Relaxed structures: TaW2SnS8

In a sheet of TaW2SnS8, one S atom in 32 (next to 3 W) was replaced by P, Cl or Se. All runs used one cell of 48 atoms, in which the atoms and the in-plane lattice relaxed.

A sheet of TaW2SnS8, relaxed in r2SCAN (our DFT code):
48
Lattice="0 -13.243 0 11.686 6.6215 0 0 0 16.244" pbc="T T F"
S 1.867 -9.932 6.56
S 4.744 -8.277 6.558
S 1.867 -6.622 6.56
S 8.09 -6.622 6.563
S 4.744 -4.966 6.558
S 10.814 -4.966 6.578
S 1.867 -3.311 6.56
S 8.09 -3.311 6.563
S 4.744 -1.655 6.558
S 10.814 -1.655 6.578
S 1.867 0 6.56
S 8.09 0 6.563
S 4.744 1.655 6.558
S 10.814 1.655 6.578
S 8.09 3.311 6.563
S 10.814 4.966 6.578
W 0.965 -11.588 8.121
Ta 3.72 -9.932 8.121
W 0.965 -8.277 8.121
Sn 6.879 -8.277 8.121
Ta 3.72 -6.622 8.121
W 9.977 -6.622 8.121
W 0.965 -4.966 8.121
Sn 6.879 -4.966 8.121
Ta 3.72 -3.311 8.121
W 9.977 -3.311 8.121
W 0.965 -1.655 8.121
Sn 6.879 -1.655 8.121
Ta 3.72 0 8.121
W 9.977 0 8.121
Sn 6.879 1.655 8.121
W 9.977 3.311 8.121
S 1.867 -9.932 9.682
S 4.744 -8.277 9.684
S 1.867 -6.622 9.682
S 8.09 -6.622 9.679
S 4.744 -4.966 9.684
S 10.814 -4.966 9.664
S 1.867 -3.311 9.682
S 8.09 -3.311 9.679
S 4.744 -1.655 9.684
S 10.814 -1.655 9.664
S 1.867 0 9.682
S 8.09 0 9.679
S 4.744 1.655 9.684
S 10.814 1.655 9.664
S 8.09 3.311 9.679
S 10.814 4.966 9.664

A sheet of TaW2SnS8, relaxed in GAM (VASP):
48
Lattice="0 -13.1654 0 11.661 6.5827 0 0 0 16.244" pbc="T T F"
S 1.844 -9.874 6.559
S 4.711 -8.228 6.567
S 1.844 -6.583 6.559
S 8.108 -6.583 6.568
S 4.711 -4.937 6.567
S 10.801 -4.937 6.571
S 1.844 -3.291 6.559
S 8.108 -3.291 6.568
S 4.711 -1.646 6.567
S 10.801 -1.646 6.571
S 1.844 0 6.559
S 8.108 0 6.568
S 4.711 1.646 6.567
S 10.801 1.646 6.571
S 8.108 3.291 6.568
S 10.801 4.937 6.571
W 0.947 -11.52 8.121
Ta 3.673 -9.874 8.121
W 0.947 -8.228 8.121
Sn 6.877 -8.228 8.121
Ta 3.673 -6.583 8.121
W 9.994 -6.583 8.121
W 0.947 -4.937 8.121
Sn 6.877 -4.937 8.121
Ta 3.673 -3.291 8.121
W 9.994 -3.291 8.121
W 0.947 -1.646 8.121
Sn 6.877 -1.646 8.121
Ta 3.673 0 8.121
W 9.994 0 8.121
Sn 6.877 1.646 8.121
W 9.994 3.291 8.121
S 1.844 -9.874 9.683
S 4.711 -8.228 9.675
S 1.844 -6.583 9.683
S 8.108 -6.583 9.674
S 4.711 -4.937 9.675
S 10.801 -4.937 9.672
S 1.844 -3.291 9.683
S 8.108 -3.291 9.674
S 4.711 -1.646 9.675
S 10.801 -1.646 9.672
S 1.844 0 9.683
S 8.108 0 9.674
S 4.711 1.646 9.675
S 10.801 1.646 9.672
S 8.108 3.291 9.674
S 10.801 4.937 9.672

A sheet of TaW2SnS8, relaxed in HSE06 (our DFT code):
48
Lattice="0 -13.1178 0 11.5748 6.5589 0 0 0 16.244" pbc="T T F"
S 1.844 -9.838 6.554
S 4.715 -8.199 6.558
S 1.844 -6.559 6.554
S 8.016 -6.559 6.571
S 4.715 -4.919 6.558
S 10.705 -4.919 6.555
S 1.844 -3.279 6.554
S 8.016 -3.279 6.571
S 4.715 -1.64 6.558
S 10.705 -1.64 6.555
S 1.844 0 6.554
S 8.016 0 6.571
S 4.715 1.64 6.558
S 10.705 1.64 6.555
S 8.016 3.279 6.571
S 10.705 4.919 6.555
W 0.935 -11.478 8.121
Ta 3.672 -9.838 8.121
W 0.935 -8.199 8.121
Sn 6.811 -8.199 8.121
Ta 3.672 -6.559 8.121
W 9.905 -6.559 8.121
W 0.935 -4.919 8.121
Sn 6.811 -4.919 8.121
Ta 3.672 -3.279 8.121
W 9.905 -3.279 8.121
W 0.935 -1.64 8.121
Sn 6.811 -1.64 8.121
Ta 3.672 0 8.121
W 9.905 0 8.121
Sn 6.811 1.64 8.121
W 9.905 3.279 8.121
S 1.844 -9.838 9.688
S 4.715 -8.199 9.685
S 1.844 -6.559 9.688
S 8.016 -6.559 9.671
S 4.715 -4.919 9.685
S 10.705 -4.919 9.687
S 1.844 -3.279 9.688
S 8.016 -3.279 9.671
S 4.715 -1.64 9.685
S 10.705 -1.64 9.687
S 1.844 0 9.688
S 8.016 0 9.671
S 4.715 1.64 9.685
S 10.705 1.64 9.687
S 8.016 3.279 9.671
S 10.705 4.919 9.687

P substituting for S (next to 3 W) in a sheet of TaW2SnS8, 1 in 32, relaxed in r2SCAN (our DFT code):
48
Lattice="0 -13.2643 0 11.6809 6.6321 0 0 0 16.244" pbc="T T F"
S 4.747 -8.296 6.549
S 4.747 -1.652 6.549
S 4.755 1.658 6.543
S 1.872 -9.951 6.557
S 1.861 -6.633 6.56
S 8.093 -6.623 6.576
S 4.734 -4.974 6.565
S 10.817 -4.974 6.583
S 1.861 -3.316 6.56
S 8.093 -3.325 6.576
S 10.804 -1.672 6.59
S 1.872 0.002 6.557
S 8.073 -0.002 6.555
P 10.758 1.658 6.562
S 8.073 3.318 6.555
S 10.804 4.988 6.59
W 0.971 -11.606 8.125
Ta 3.723 -9.956 8.112
W 0.97 -8.289 8.121
Sn 6.886 -8.292 8.12
Ta 3.725 -6.656 8.113
W 9.979 -6.618 8.136
W 0.932 -4.974 8.115
Sn 6.877 -4.974 8.14
Ta 3.725 -3.292 8.113
W 9.979 -3.33 8.136
W 0.97 -1.659 8.121
Sn 6.886 -1.656 8.12
Ta 3.723 0.008 8.112
W 9.972 0.002 8.12
Sn 6.873 1.658 8.113
W 9.972 3.314 8.12
S 1.881 -9.948 9.68
S 4.752 -8.296 9.678
S 1.864 -6.632 9.672
S 8.085 -6.633 9.691
S 4.721 -4.974 9.673
S 10.825 -4.974 9.681
S 1.864 -3.316 9.672
S 8.085 -3.315 9.691
S 4.752 -1.652 9.678
S 10.817 -1.667 9.67
S 1.881 0 9.68
S 8.07 0.009 9.678
S 4.757 1.658 9.681
S 10.801 1.658 9.676
S 8.07 3.307 9.678
S 10.817 4.983 9.67

P substituting for S (next to 3 W) in a sheet of TaW2SnS8, 1 in 32, relaxed in PBEsol (our DFT code):
48
Lattice="0 -13.0223 0 11.6057 6.5112 0 0 0 16.244" pbc="T T F"
S 1.844 -9.766 6.546
S 4.684 -8.141 6.527
S 1.831 -6.51 6.548
S 4.69 -4.883 6.548
S 1.831 -3.257 6.548
S 4.684 -1.625 6.527
S 1.844 0 6.546
S 4.693 1.628 6.52
P 10.689 1.628 6.521
S 8.086 -6.498 6.577
S 10.759 -4.883 6.566
S 8.086 -3.269 6.577
S 10.746 -1.633 6.577
S 8.086 -0.005 6.554
S 8.086 3.261 6.554
S 10.746 4.888 6.577
W 0.958 -11.395 8.129
Ta 3.681 -9.772 8.106
W 0.953 -8.136 8.128
Sn 6.794 -8.143 8.101
Ta 3.678 -6.524 8.107
W 9.93 -6.5 8.138
W 0.934 -4.883 8.13
Sn 6.787 -4.883 8.149
W 9.93 -3.267 8.138
Ta 3.678 -3.243 8.107
W 0.953 -1.631 8.128
Sn 6.794 -1.623 8.101
Ta 3.681 0.006 8.106
W 9.93 -0.002 8.147
Sn 6.793 1.628 8.081
W 9.93 3.258 8.147
S 1.866 -9.768 9.695
S 4.698 -8.142 9.679
S 1.854 -6.511 9.694
S 8.066 -6.521 9.691
S 4.669 -4.883 9.686
S 10.764 -4.883 9.705
S 1.854 -3.256 9.694
S 8.066 -3.246 9.691
S 4.698 -1.625 9.679
S 10.762 -1.642 9.707
S 1.866 0.001 9.695
S 8.061 0.016 9.676
S 4.707 1.628 9.678
S 10.76 1.628 9.707
S 8.061 3.24 9.676
S 10.762 4.897 9.707

P substituting for S (next to 3 W) in a sheet of TaW2SnS8, 1 in 32, relaxed in HSE06 (our DFT code):
48
Lattice="0 -13.1625 0 11.5944 6.5812 0 0 0 16.244" pbc="T T F"
S 4.722 -8.236 6.55
S 4.722 -1.636 6.55
S 4.732 1.645 6.544
P 10.672 1.645 6.55
S 1.857 -9.876 6.554
S 1.84 -6.583 6.563
S 8.038 -6.568 6.582
S 4.699 -4.936 6.576
S 10.741 -4.936 6.567
S 1.84 -3.289 6.563
S 8.038 -3.304 6.582
S 10.723 -1.664 6.581
S 1.857 0.004 6.554
S 8.015 -0.003 6.557
S 8.015 3.293 6.557
S 10.723 4.955 6.581
W 0.962 -11.517 8.126
Ta 3.682 -9.884 8.115
W 0.951 -8.228 8.125
Sn 6.839 -8.225 8.113
Ta 3.691 -6.619 8.117
W 9.92 -6.553 8.137
W 0.899 -4.936 8.12
Sn 6.828 -4.936 8.142
Ta 3.691 -3.252 8.117
W 9.92 -3.318 8.137
W 0.951 -1.644 8.125
Sn 6.839 -1.647 8.113
Ta 3.682 0.012 8.115
W 9.911 -0.004 8.119
Sn 6.819 1.645 8.101
W 9.911 3.294 8.119
S 1.866 -9.874 9.689
S 4.731 -8.236 9.677
S 1.841 -6.582 9.674
S 8.028 -6.58 9.683
S 4.684 -4.936 9.668
S 10.748 -4.936 9.7
S 1.841 -3.29 9.674
S 8.028 -3.292 9.683
S 10.731 -1.657 9.682
S 4.731 -1.636 9.677
S 1.866 0.002 9.689
S 8.006 0.009 9.664
S 4.74 1.645 9.678
S 10.71 1.645 9.681
S 8.006 3.281 9.664
S 10.731 4.947 9.682

Cl substituting for S (next to 3 W) in a sheet of TaW2SnS8, 1 in 32, relaxed in r2SCAN (our DFT code):
48
Lattice="0 -13.2247 0 11.6901 6.6123 0 0 0 16.244" pbc="T T F"
S 1.887 -6.622 6.549
S 1.887 -3.296 6.549
Cl 10.847 1.653 6.489
S 1.864 -9.924 6.565
S 4.747 -8.265 6.567
S 8.081 -6.619 6.575
S 4.763 -4.959 6.561
S 10.806 -4.959 6.582
S 8.081 -3.299 6.575
S 4.747 -1.654 6.567
S 10.828 -1.67 6.567
S 1.864 0.006 6.565
S 8.092 -0.006 6.568
S 4.73 1.653 6.567
S 8.092 3.313 6.568
S 10.828 4.976 6.567
W 0.953 -11.572 8.127
Ta 3.714 -9.909 8.131
W 0.967 -8.267 8.122
Sn 6.86 -8.259 8.139
Ta 3.717 -6.602 8.127
W 9.975 -6.622 8.123
W 1.009 -4.959 8.101
Sn 6.876 -4.959 8.134
Ta 3.717 -3.316 8.127
W 9.975 -3.297 8.123
W 0.967 -1.652 8.122
Sn 6.86 -1.659 8.139
Ta 3.714 -0.009 8.131
W 9.974 -0.035 8.106
Sn 6.872 1.653 8.116
W 9.974 3.341 8.106
S 10.829 1.653 9.597
S 1.859 -9.919 9.691
S 4.739 -8.257 9.698
S 1.869 -6.599 9.686
S 8.096 -6.617 9.69
S 4.757 -4.959 9.697
S 10.805 -4.959 9.671
S 1.869 -3.319 9.686
S 8.096 -3.302 9.69
S 4.739 -1.662 9.698
S 10.817 -1.643 9.665
S 1.859 0.001 9.691
S 8.118 -0.011 9.671
S 4.746 1.653 9.688
S 8.118 3.317 9.671
S 10.817 4.949 9.665

Cl substituting for S (next to 3 W) in a sheet of TaW2SnS8, 1 in 32, relaxed in PBEsol (our DFT code):
48
Lattice="0 -13.0079 0 11.6058 6.504 0 0 0 16.244" pbc="T T F"
S 1.848 -9.761 6.547
S 1.869 -6.514 6.536
S 1.869 -3.241 6.536
S 10.762 -1.643 6.546
S 1.848 0.005 6.547
Cl 10.781 1.626 6.492
S 10.762 4.895 6.546
S 4.697 -8.132 6.559
S 8.058 -6.512 6.578
S 4.709 -4.878 6.554
S 10.743 -4.878 6.56
S 8.058 -3.244 6.578
S 4.697 -1.624 6.559
S 8.062 -0.006 6.567
S 4.679 1.626 6.553
S 8.062 3.258 6.567
W 0.948 -11.382 8.124
Ta 3.668 -9.753 8.13
W 0.958 -8.13 8.119
Sn 6.77 -8.123 8.146
Ta 3.677 -6.499 8.127
W 9.92 -6.51 8.122
W 0.991 -4.878 8.098
Sn 6.789 -4.878 8.139
Ta 3.677 -3.257 8.127
W 9.92 -3.246 8.122
W 0.958 -1.626 8.119
Sn 6.77 -1.633 8.146
Ta 3.668 -0.003 8.13
W 9.917 -0.024 8.101
Sn 6.775 1.626 8.117
W 9.917 3.276 8.101
S 10.763 1.626 9.628
S 1.841 -9.756 9.703
S 4.681 -8.124 9.712
S 1.846 -6.492 9.695
S 8.078 -6.508 9.692
S 4.696 -4.878 9.709
S 10.744 -4.878 9.689
S 1.846 -3.264 9.695
S 8.078 -3.248 9.692
S 4.681 -1.632 9.712
S 10.75 -1.612 9.679
S 1.841 0 9.703
S 8.094 -0.008 9.667
S 4.693 1.626 9.703
S 8.094 3.26 9.667
S 10.75 4.864 9.679

Cl substituting for S (next to 3 W) in a sheet of TaW2SnS8, 1 in 32, relaxed in GAM (VASP):
48
Lattice="0 -13.1625 0 11.6693 6.5812 0 0 0 16.244" pbc="T T F"
Cl 10.832 1.645 6.445
S 1.871 -6.592 6.545
S 1.871 -3.28 6.545
S 1.842 -9.878 6.562
S 4.716 -8.228 6.58
S 8.093 -6.587 6.591
S 4.735 -4.936 6.575
S 10.796 -4.936 6.583
S 8.093 -3.285 6.591
S 10.821 -1.676 6.558
S 4.716 -1.644 6.58
S 1.842 0.007 6.562
S 8.108 -0.014 6.577
S 4.697 1.645 6.572
S 8.108 3.304 6.577
S 10.821 4.967 6.558
W 0.941 -11.517 8.126
Ta 3.668 -9.865 8.128
W 0.951 -8.229 8.12
Ta 3.674 -6.571 8.127
W 9.992 -6.591 8.129
W 1.006 -4.936 8.088
Sn 6.874 -4.936 8.147
Ta 3.674 -3.301 8.127
W 9.992 -3.281 8.129
W 0.951 -1.643 8.12
W 9.984 -0.065 8.102
Ta 3.668 -0.007 8.128
Sn 6.868 1.645 8.113
W 9.984 3.355 8.102
Sn 6.856 -8.215 8.152
Sn 6.856 -1.657 8.152
S 10.816 1.645 9.579
S 1.838 -9.872 9.69
S 4.702 -8.22 9.692
S 1.845 -6.563 9.681
S 8.117 -6.585 9.696
S 4.724 -4.936 9.691
S 10.802 -4.936 9.677
S 1.845 -3.309 9.681
S 8.117 -3.287 9.696
S 4.702 -1.652 9.692
S 10.813 -1.639 9.673
S 1.838 0 9.69
S 8.143 -0.015 9.668
S 4.719 1.645 9.677
S 8.143 3.305 9.668
S 10.813 4.93 9.673

Cl substituting for S (next to 3 W) in a sheet of TaW2SnS8, 1 in 32, relaxed in HSE06 (our DFT code):
48
Lattice="0 -13.1081 0 11.5763 6.5541 0 0 0 16.244" pbc="T T F"
S 1.864 -6.561 6.543
S 1.864 -3.27 6.543
S 10.723 -1.66 6.539
Cl 10.728 1.639 6.487
S 10.723 4.937 6.539
S 1.847 -9.839 6.553
S 4.717 -8.197 6.571
S 8.001 -6.563 6.588
S 4.729 -4.916 6.571
S 10.696 -4.916 6.569
S 8.001 -3.268 6.588
S 4.717 -1.634 6.571
S 1.847 0.007 6.553
S 8.008 -0.011 6.57
S 4.709 1.639 6.561
S 8.008 3.288 6.57
W 0.938 -11.47 8.125
Ta 3.662 -9.829 8.131
W 0.946 -8.192 8.118
Sn 6.789 -8.183 8.146
Ta 3.669 -6.555 8.129
W 9.901 -6.576 8.124
W 0.971 -4.916 8.097
Sn 6.81 -4.916 8.143
Ta 3.669 -3.276 8.129
W 9.901 -3.255 8.124
W 0.946 -1.639 8.118
Sn 6.789 -1.648 8.146
Ta 3.662 -0.003 8.131
W 9.894 -0.047 8.101
Sn 6.799 1.639 8.107
W 9.894 3.324 8.101
S 10.702 1.639 9.619
S 1.839 -9.832 9.698
S 4.702 -8.189 9.702
S 8.023 -6.561 9.688
S 1.84 -6.539 9.687
S 4.717 -4.916 9.697
S 10.699 -4.916 9.684
S 1.84 -3.292 9.687
S 8.023 -3.27 9.688
S 4.702 -1.643 9.702
S 10.715 -1.626 9.685
S 1.839 0.001 9.698
S 8.032 -0.012 9.659
S 4.731 1.639 9.688
S 8.032 3.289 9.659
S 10.715 4.903 9.685

Se substituting for S (next to 3 W) in a sheet of TaW2SnS8, 1 in 32, relaxed in r2SCAN (our DFT code):
48
Lattice="0 -13.2554 0 11.6972 6.6277 0 0 0 16.244" pbc="T T F"
Se 10.813 1.657 6.393
S 1.87 -9.946 6.567
S 4.747 -8.284 6.57
S 1.888 -6.64 6.555
S 8.093 -6.625 6.581
S 4.761 -4.971 6.57
S 10.822 -4.971 6.587
S 1.888 -3.301 6.555
S 8.093 -3.316 6.581
S 4.747 -1.657 6.57
S 10.826 -1.679 6.573
S 1.87 0.004 6.567
S 8.077 -0.013 6.567
S 4.748 1.657 6.568
S 8.077 3.327 6.567
S 10.826 4.993 6.573
W 0.964 -11.599 8.128
Ta 3.726 -9.939 8.128
W 0.964 -8.287 8.119
Sn 6.88 -8.28 8.141
Ta 3.726 -6.623 8.129
W 9.986 -6.627 8.13
W 0.987 -4.971 8.098
Sn 6.888 -4.971 8.145
Ta 3.726 -3.319 8.129
W 9.986 -3.315 8.13
W 0.964 -1.654 8.119
Sn 6.88 -1.661 8.141
Ta 3.726 -0.002 8.128
W 9.981 -0.026 8.105
Sn 6.89 1.657 8.131
W 9.981 3.34 8.105
S 10.824 1.657 9.609
S 1.867 -9.939 9.684
S 4.744 -8.283 9.695
S 1.865 -6.623 9.677
S 8.101 -6.629 9.697
S 4.752 -4.971 9.698
S 10.825 -4.971 9.673
S 1.865 -3.319 9.677
S 8.101 -3.313 9.697
S 4.744 -1.658 9.695
S 10.827 -1.656 9.666
S 1.867 -0.003 9.684
S 8.107 -0.002 9.681
S 4.75 1.657 9.69
S 8.107 3.316 9.681
S 10.827 4.97 9.666

Se substituting for S (next to 3 W) in a sheet of TaW2SnS8, 1 in 32, relaxed in PBEsol (our DFT code):
48
Lattice="0 -13.0126 0 11.6119 6.5063 0 0 0 16.244" pbc="T T F"
Se 10.743 1.627 6.371
S 1.867 -6.519 6.541
S 1.867 -3.24 6.541
S 10.762 -1.647 6.549
S 10.762 4.9 6.549
S 1.852 -9.764 6.551
S 4.694 -8.133 6.557
S 8.078 -6.503 6.577
S 4.704 -4.88 6.557
S 10.76 -4.88 6.562
S 8.078 -3.256 6.577
S 4.694 -1.626 6.557
S 1.852 0.004 6.551
S 8.057 -0.017 6.567
S 4.694 1.627 6.554
S 8.057 3.27 6.567
W 0.953 -11.386 8.129
Ta 3.678 -9.76 8.13
W 0.952 -8.135 8.12
Sn 6.782 -8.129 8.137
Ta 3.678 -6.504 8.13
W 9.933 -6.504 8.127
W 0.967 -4.88 8.1
Sn 6.79 -4.88 8.14
Ta 3.678 -3.256 8.13
W 9.933 -3.255 8.127
W 0.952 -1.625 8.12
Sn 6.782 -1.631 8.137
Ta 3.678 0 8.13
W 9.928 -0.023 8.11
Sn 6.793 1.627 8.125
W 9.928 3.276 8.11
S 10.76 1.627 9.644
S 1.848 -9.757 9.702
S 4.69 -8.132 9.709
S 1.844 -6.5 9.693
S 8.078 -6.508 9.691
S 4.694 -4.88 9.71
S 10.758 -4.88 9.697
S 1.844 -3.259 9.693
S 8.078 -3.252 9.691
S 4.69 -1.627 9.709
S 10.761 -1.625 9.691
S 1.848 -0.003 9.702
S 8.089 -0.001 9.679
S 4.698 1.627 9.705
S 8.089 3.254 9.679
S 10.761 4.878 9.691

Se substituting for S (next to 3 W) in a sheet of TaW2SnS8, 1 in 32, relaxed in GAM (VASP):
48
Lattice="0 -13.171 0 11.6662 6.5855 0 0 0 16.244" pbc="T T F"
Se 10.794 1.646 6.362
S 1.845 -9.882 6.566
S 4.711 -8.232 6.577
S 1.861 -6.597 6.555
S 8.108 -6.584 6.584
S 4.725 -4.939 6.578
S 10.804 -4.939 6.579
S 1.861 -3.281 6.555
S 8.108 -3.294 6.584
S 10.81 -1.667 6.565
S 4.711 -1.647 6.577
S 1.845 0.004 6.566
S 8.094 -0.011 6.572
S 4.713 1.646 6.576
S 8.094 3.304 6.572
S 10.81 4.959 6.565
W 0.944 -11.525 8.129
Ta 3.676 -9.876 8.128
W 0.944 -8.234 8.121
Sn 6.874 -8.228 8.136
Ta 3.675 -6.581 8.13
W 9.999 -6.586 8.13
W 0.964 -4.939 8.103
Sn 6.88 -4.939 8.144
Ta 3.675 -3.297 8.13
W 9.999 -3.292 8.13
Sn 6.874 -1.65 8.136
W 0.944 -1.644 8.121
Ta 3.676 -0.002 8.128
W 9.996 -0.025 8.108
Sn 6.884 1.646 8.131
W 9.996 3.317 8.108
S 10.807 1.646 9.628
S 1.843 -9.876 9.687
S 4.712 -8.231 9.685
S 1.841 -6.58 9.681
S 8.111 -6.588 9.689
S 4.717 -4.939 9.689
S 10.805 -4.939 9.682
S 1.841 -3.298 9.681
S 8.111 -3.291 9.689
S 4.712 -1.648 9.685
S 10.809 -1.646 9.678
S 1.843 -0.002 9.687
S 8.118 -0.003 9.674
S 4.716 1.646 9.681
S 8.118 3.296 9.674
S 10.809 4.938 9.678
